Relaxed structures: Al4GeO8

Films of Al4GeO8 with (001) faces were cut to different thicknesses. Each has the bulk's composition, and bare surfaces. Indices refer to the conventional cell of the ordered crystal (C2/m). The in-plane lattice was held at the bulk's, and all atoms relaxed.

The (001) surface of Al4GeO8 (C2/m), 7.6 Å film, relaxed in PBEsol (VASP):
13
Lattice="2.9247 0 0 -1.4623 5.8644 0 0 0 19.965" pbc="T T F"
O 1.462 5.319 6.606
O 0 2.666 7.178
Al 1.462 3.759 7.336
Al 0 0.846 7.638
O 1.462 0.736 8.67
O 1.462 4.294 9.104
Ge 0 5.178 9.983
O 0 0.197 10.861
O 0 3.756 11.295
Al 1.462 3.645 12.327
Al 0 0.732 12.629
O 1.462 1.825 12.787
O 1.462 5.037 13.359

The (001) surface of Al4GeO8 (C2/m), 15.1 Å film, relaxed in PBEsol (VASP):
26
Lattice="2.9247 0 0 -1.4623 5.8644 0 0 0 27.5216" pbc="T T F"
O 1.462 5.308 6.588
O 0 2.696 7.177
Al 1.462 3.777 7.368
Al 0 0.868 7.568
O 1.462 0.755 8.575
O 1.462 4.311 9.163
Ge 0 5.287 9.971
O 0 0.444 10.674
O 0 4.341 11.575
Al 0 1.261 12.22
O 1.462 2.198 12.378
Al 1.462 4.042 12.693
O 1.462 5.846 13.482
O 0 3.823 14.039
Al 0 5.628 14.829
O 1.462 1.606 15.144
Al 0 2.544 15.302
O 1.462 5.328 15.946
O 0 3.361 16.847
Ge 1.462 4.382 17.55
O 0 5.358 18.358
O 1.462 3.05 18.947
Al 0 2.937 19.953
Al 1.462 0.027 20.153
O 0 1.108 20.344
O 0 4.361 20.933

The (001) surface of Al4GeO8 (C2/m), 22.7 Å film, relaxed in PBEsol (VASP):
39
Lattice="2.9247 0 0 -1.4623 5.8644 0 0 0 35.0782" pbc="T T F"
O 1.462 5.3 6.584
O 0 2.691 7.175
Al 1.462 3.771 7.367
Al 0 0.861 7.562
O 1.462 0.749 8.567
O 1.462 4.307 9.163
Ge 0 5.287 9.968
O 0 0.449 10.663
O 0 4.35 11.578
Al 0 1.279 12.201
O 1.462 2.209 12.368
Al 1.462 4.045 12.697
O 0 0.005 13.465
O 0 3.829 14.04
Al 0 5.659 14.791
O 1.462 1.638 15.184
Al 0 2.592 15.357
O 1.462 5.289 15.873
O 0 3.369 16.951
Ge 1.462 4.491 17.539
O 0 5.613 18.128
O 1.462 3.694 19.206
Al 1.462 0.526 19.721
O 0 1.48 19.895
Al 0 3.323 20.287
O 0 5.153 21.039
O 1.462 3.113 21.613
Al 1.462 4.937 22.381
O 0 0.909 22.71
Al 1.462 1.839 22.878
O 0 4.632 23.5
O 1.462 2.669 24.415
Ge 0 3.695 25.11
O 1.462 4.675 25.915
O 0 2.369 26.511
Al 1.462 2.257 27.517
Al 1.462 5.211 27.711
O 1.462 0.428 27.903
O 1.462 3.682 28.495
